Relaxed structures: PbTaNbV2O11

Biaxial strain was applied to PbTaNbV2O11 in the (0001) plane. Positive strain is tensile. The atoms and the rest of the lattice relaxed, so that the only stress is the imposed one.

PbTaNbV2O11 (R3m), unstable to distortion according to a learned potential, relaxed in r2SCAN (VASP):
{"group": "R3m", "cell": {"a": 5.566, "c": 27.232}, "sites": [["Nb", "3a", 0, 0, 0.8687], ["O", "3a", 0, 0, 0.3339], ["O", "3a", 0, 0, 0.6671], ["O", "9b", 0.009, 0.5045, 0.7476], ["O", "9b", 0.1672, 0.3344, 0.8338], ["O", "9b", 0.1732, 0.3464, 0.5881], ["Pb", "3a", 0, 0, 0.9935], ["Ta", "3a", 0, 0, 0.1275], ["V", "3a", 0, 0, 0.3941], ["V", "3a", 0, 0, 0.607]]}

PbTaNbV2O11 (R3m), unstable to distortion according to a learned potential, relaxed in PBEsol (VASP):
{"group": "R3m", "cell": {"a": 5.56, "c": 27.025}, "sites": [["Nb", "3a", 0, 0, 0.8694], ["O", "3a", 0, 0, 0.3328], ["O", "3a", 0, 0, 0.668], ["O", "9b", 0.0097, 0.5049, 0.7469], ["O", "9b", 0.1671, 0.3341, 0.8338], ["O", "9b", 0.1734, 0.3468, 0.5884], ["Pb", "3a", 0, 0, 0.9943], ["Ta", "3a", 0, 0, 0.1274], ["V", "3a", 0, 0, 0.3934], ["V", "3a", 0, 0, 0.6075]]}

PbTaNbV2O11 (R3m), -2% biaxial strain in the (0001) plane, relaxed in r2SCAN (VASP):
{"group": "R3m", "cell": {"a": 5.455, "c": 27.752}, "sites": [["Nb", "3a", 0, 0, 0.1304], ["O", "3a", 0, 0, 0.3328], ["O", "3a", 0, 0, 0.6666], ["O", "9b", 0.0011, 0.5006, 0.4995], ["O", "9b", 0.0144, 0.5072, 0.7451], ["O", "9b", 0.1719, 0.3438, 0.5863], ["Pb", "3a", 0, 0, 0.0056], ["Ta", "3a", 0, 0, 0.8725], ["V", "3a", 0, 0, 0.3922], ["V", "3a", 0, 0, 0.6071]]}

PbTaNbV2O11 (R3m), -2% biaxial strain in the (0001) plane, relaxed in PBEsol (VASP):
{"group": "R3m", "cell": {"a": 5.449, "c": 27.554}, "sites": [["Nb", "3a", 0, 0, 0.1298], ["O", "3a", 0, 0, 0.3318], ["O", "3a", 0, 0, 0.6677], ["O", "9b", 0.0008, 0.5004, 0.4995], ["O", "9b", 0.0146, 0.5073, 0.7447], ["O", "9b", 0.1722, 0.3445, 0.587], ["Pb", "3a", 0, 0, 0.0048], ["Ta", "3a", 0, 0, 0.8727], ["V", "3a", 0, 0, 0.3915], ["V", "3a", 0, 0, 0.6079]]}

PbTaNbV2O11 (R3m), -1% biaxial strain in the (0001) plane, relaxed in r2SCAN (VASP):
{"group": "R3m", "cell": {"a": 5.511, "c": 27.487}, "sites": [["Nb", "3a", 0, 0, 0.8692], ["O", "3a", 0, 0, 0.3336], ["O", "3a", 0, 0, 0.6671], ["O", "9b", 0.0097, 0.5049, 0.7473], ["O", "9b", 0.1672, 0.3345, 0.8338], ["O", "9b", 0.1736, 0.3471, 0.5882], ["Pb", "3a", 0, 0, 0.9939], ["Ta", "3a", 0, 0, 0.1275], ["V", "3a", 0, 0, 0.3935], ["V", "3a", 0, 0, 0.6074]]}

PbTaNbV2O11 (R3m), -1% biaxial strain in the (0001) plane, relaxed in PBEsol (VASP):
{"group": "R3m", "cell": {"a": 5.504, "c": 27.283}, "sites": [["Nb", "3a", 0, 0, 0.1302], ["O", "3a", 0, 0, 0.3319], ["O", "3a", 0, 0, 0.6675], ["O", "9b", 0.0008, 0.5004, 0.4995], ["O", "9b", 0.014, 0.507, 0.7448], ["O", "9b", 0.1719, 0.3438, 0.5867], ["Pb", "3a", 0, 0, 0.0052], ["Ta", "3a", 0, 0, 0.8726], ["V", "3a", 0, 0, 0.392], ["V", "3a", 0, 0, 0.6073]]}

PbTaNbV2O11 (R3m), +1% biaxial strain in the (0001) plane, relaxed in r2SCAN (VASP):
{"group": "R3m", "cell": {"a": 5.622, "c": 27.008}, "sites": [["Nb", "3a", 0, 0, 0.8681], ["O", "3a", 0, 0, 0.3343], ["O", "3a", 0, 0, 0.6669], ["O", "9b", 0.0082, 0.5041, 0.748], ["O", "9b", 0.1672, 0.3343, 0.8337], ["O", "9b", 0.1729, 0.3458, 0.5879], ["Pb", "3a", 0, 0, 0.9927], ["Ta", "3a", 0, 0, 0.1275], ["V", "3a", 0, 0, 0.3949], ["V", "3a", 0, 0, 0.6064]]}

PbTaNbV2O11 (R3m), +1% biaxial strain in the (0001) plane, relaxed in PBEsol (VASP):
{"group": "R3m", "cell": {"a": 5.616, "c": 26.781}, "sites": [["Nb", "3a", 0, 0, 0.1311], ["O", "3a", 0, 0, 0.3322], ["O", "3a", 0, 0, 0.6669], ["O", "9b", 0.0007, 0.5003, 0.4996], ["O", "9b", 0.0128, 0.5064, 0.745], ["O", "9b", 0.1712, 0.3423, 0.5861], ["Pb", "3a", 0, 0, 0.0063], ["Ta", "3a", 0, 0, 0.8726], ["V", "3a", 0, 0, 0.393], ["V", "3a", 0, 0, 0.6059]]}

PbTaNbV2O11 (R3m), +2% biaxial strain in the (0001) plane, relaxed in r2SCAN (VASP):
{"group": "R3m", "cell": {"a": 5.678, "c": 26.776}, "sites": [["Nb", "3a", 0, 0, 0.1324], ["O", "3a", 0, 0, 0.3332], ["O", "3a", 0, 0, 0.6654], ["O", "9b", 0.0008, 0.5004, 0.4996], ["O", "9b", 0.0117, 0.5059, 0.7455], ["O", "9b", 0.1704, 0.3407, 0.5849], ["Pb", "3a", 0, 0, 0.0079], ["Ta", "3a", 0, 0, 0.8725], ["V", "3a", 0, 0, 0.394], ["V", "3a", 0, 0, 0.6044]]}

PbTaNbV2O11 (R3m), +2% biaxial strain in the (0001) plane, relaxed in PBEsol (VASP):
{"group": "R3m", "cell": {"a": 5.671, "c": 26.549}, "sites": [["Nb", "3a", 0, 0, 0.1317], ["O", "3a", 0, 0, 0.3323], ["O", "3a", 0, 0, 0.6665], ["O", "9b", 0.0006, 0.5003, 0.4996], ["O", "9b", 0.0121, 0.5061, 0.7452], ["O", "9b", 0.1708, 0.3415, 0.5857], ["Pb", "3a", 0, 0, 0.0069], ["Ta", "3a", 0, 0, 0.8726], ["V", "3a", 0, 0, 0.3935], ["V", "3a", 0, 0, 0.6051]]}

PbTaNbV2O11 (R3m), +2% biaxial strain in the (0001) plane, other dimensions held, relaxed in r2SCAN (VASP):
{"group": "R3m", "cell": {"a": 5.678, "c": 27.243}, "sites": [["Nb", "3a", 0, 0, 0.1334], ["O", "3a", 0, 0, 0.3354], ["O", "3a", 0, 0, 0.6629], ["O", "9b", 0.0011, 0.5005, 0.4995], ["O", "9b", 0.0126, 0.5063, 0.7461], ["O", "9b", 0.1699, 0.3399, 0.5834], ["Pb", "3a", 0, 0, 0.0109], ["Ta", "3a", 0, 0, 0.8726], ["V", "3a", 0, 0, 0.3951], ["V", "3a", 0, 0, 0.6029]]}

PbTaNbV2O11 (R3m), +2% biaxial strain in the (0001) plane, other dimensions held, relaxed in PBEsol (VASP):
{"group": "R3m", "cell": {"a": 5.671, "c": 27.024}, "sites": [["Nb", "3a", 0, 0, 0.1328], ["O", "3a", 0, 0, 0.3345], ["O", "3a", 0, 0, 0.6639], ["O", "9b", 0.0009, 0.5005, 0.4995], ["O", "9b", 0.013, 0.5065, 0.7457], ["O", "9b", 0.1702, 0.3405, 0.5841], ["Pb", "3a", 0, 0, 0.0102], ["Ta", "3a", 0, 0, 0.8728], ["V", "3a", 0, 0, 0.3946], ["V", "3a", 0, 0, 0.6035]]}
